Relaxed structures: YIn2N3

One point defect at a time was put into YIn2N3: N vacancy (next to 6 In); N vacancy (next to 3 In and 3 Y); Y vacancy. The perfect cell has 24 atoms. Its lattice was held, and the atoms relaxed.

A neutral N vacancy (next to 6 In) in YIn2N3 (P-3m1), 24-atom cell, relaxed in PBEsol (Quantum ESPRESSO):
{"group": "P-3m1", "cell": {"a": 6.731, "c": 8.001}, "sites": [["In", "2d", "1/3", "2/3", 0.8344], ["In", "6i", 0.1671, 0.3342, 0.1647], ["N", "2d", "1/3", "2/3", 0.3308], ["N", "3e", 0, 0.5, 0], ["N", "6i", 0.1668, 0.3335, 0.6683], ["Y", "1b", 0, 0, 0.5], ["Y", "3f", 0, 0.5, 0.5]]}

A neutral N vacancy (next to 3 In and 3 Y) in YIn2N3 (P-3m1), 24-atom cell, spin-polarized, relaxed in PBEsol (Quantum ESPRESSO):
{"group": "P3m1", "cell": {"a": 6.731, "c": 8.001}, "sites": [["In", "1b", "1/3", "2/3", 0.8348], ["In", "1c", "2/3", "1/3", 0.1642], ["In", "3d", 0.1685, 0.3371, 0.1683], ["In", "3d", 0.3299, 0.1649, 0.8365], ["N", "1a", 0, 0, 0.0049], ["N", "1c", "2/3", "1/3", 0.6605], ["N", "3d", 0.1671, 0.3342, 0.6669], ["N", "3d", 0.3352, 0.1676, 0.3317], ["N", "3d", 0.5018, 0.0037, 0.9948], ["Y", "1a", 0, 0, 0.4965], ["Y", "3d", 0.5036, 0.0072, 0.5041]]}

A neutral Y vacancy in YIn2N3 (P-3m1), 24-atom cell, spin-polarized, relaxed in PBEsol (Quantum ESPRESSO):
{"group": "P-3m1", "cell": {"a": 6.731, "c": 8.001}, "sites": [["In", "2d", "1/3", "2/3", 0.8428], ["In", "6i", 0.1618, 0.3235, 0.1754], ["N", "1a", 0, 0, 0], ["N", "2d", "1/3", "2/3", 0.3337], ["N", "3e", 0, 0.5, 0], ["N", "6i", 0.1744, 0.3488, 0.6819], ["Y", "3f", 0, 0.5, 0.5]]}
